Relaxed structures: CuBiS2

A uniaxial stress strained CuBiS2 along [100]. Positive strain is tensile. The atoms and the rest of the lattice relaxed, so that the only stress is the imposed one.

CuBiS2 (Pnma), relaxed in PBE (VASP):
{"group": "Pnma", "cell": {"a": 6.295, "b": 3.956, "c": 14.479}, "sites": [["Bi", "4c", 0.241, 0.25, 0.9364], ["Cu", "4c", 0.2355, 0.25, 0.1699], ["S", "4c", 0.1287, 0.75, 0.8191], ["S", "4c", 0.1468, 0.25, 0.5977]]}

CuBiS2 (Pnma), -3% uniaxial strain along [100], relaxed in PBE (VASP):
{"group": "Pnma", "cell": {"a": 6.105, "b": 3.967, "c": 14.669}, "sites": [["Bi", "4c", 0.2385, 0.25, 0.9344], ["Cu", "4c", 0.2318, 0.25, 0.1682], ["S", "4c", 0.1415, 0.75, 0.8175], ["S", "4c", 0.1565, 0.25, 0.5956]]}

CuBiS2 (Pnma), -1.5% uniaxial strain along [100], relaxed in PBE (VASP):
{"group": "Pnma", "cell": {"a": 6.2, "b": 3.961, "c": 14.579}, "sites": [["Bi", "4c", 0.2399, 0.25, 0.9352], ["Cu", "4c", 0.2331, 0.25, 0.169], ["S", "4c", 0.1354, 0.75, 0.8181], ["S", "4c", 0.1518, 0.25, 0.5966]]}

CuBiS2 (Pnma), +1.5% uniaxial strain along [100], relaxed in PBE (VASP):
{"group": "Pnma", "cell": {"a": 6.389, "b": 3.953, "c": 14.378}, "sites": [["Bi", "4c", 0.2426, 0.25, 0.9373], ["Cu", "4c", 0.2369, 0.25, 0.1708], ["S", "4c", 0.1234, 0.75, 0.82], ["S", "4c", 0.1429, 0.25, 0.5987]]}

CuBiS2 (Pnma), +3% uniaxial strain along [100], relaxed in PBE (VASP):
{"group": "Pnma", "cell": {"a": 6.483, "b": 3.95, "c": 14.284}, "sites": [["Bi", "4c", 0.245, 0.25, 0.9379], ["Cu", "4c", 0.2369, 0.25, 0.1714], ["S", "4c", 0.1195, 0.75, 0.8206], ["S", "4c", 0.1404, 0.25, 0.5994]]}

CuBiS2 (Pnma), +3% uniaxial strain along [100], other dimensions held, relaxed in PBE (VASP):
{"group": "Pnma", "cell": {"a": 6.483, "b": 3.956, "c": 14.477}, "sites": [["Bi", "4c", 0.249, 0.25, 0.9355], ["Cu", "4c", 0.2329, 0.25, 0.1709], ["S", "4c", 0.1247, 0.75, 0.8195], ["S", "4c", 0.1454, 0.25, 0.5988]]}
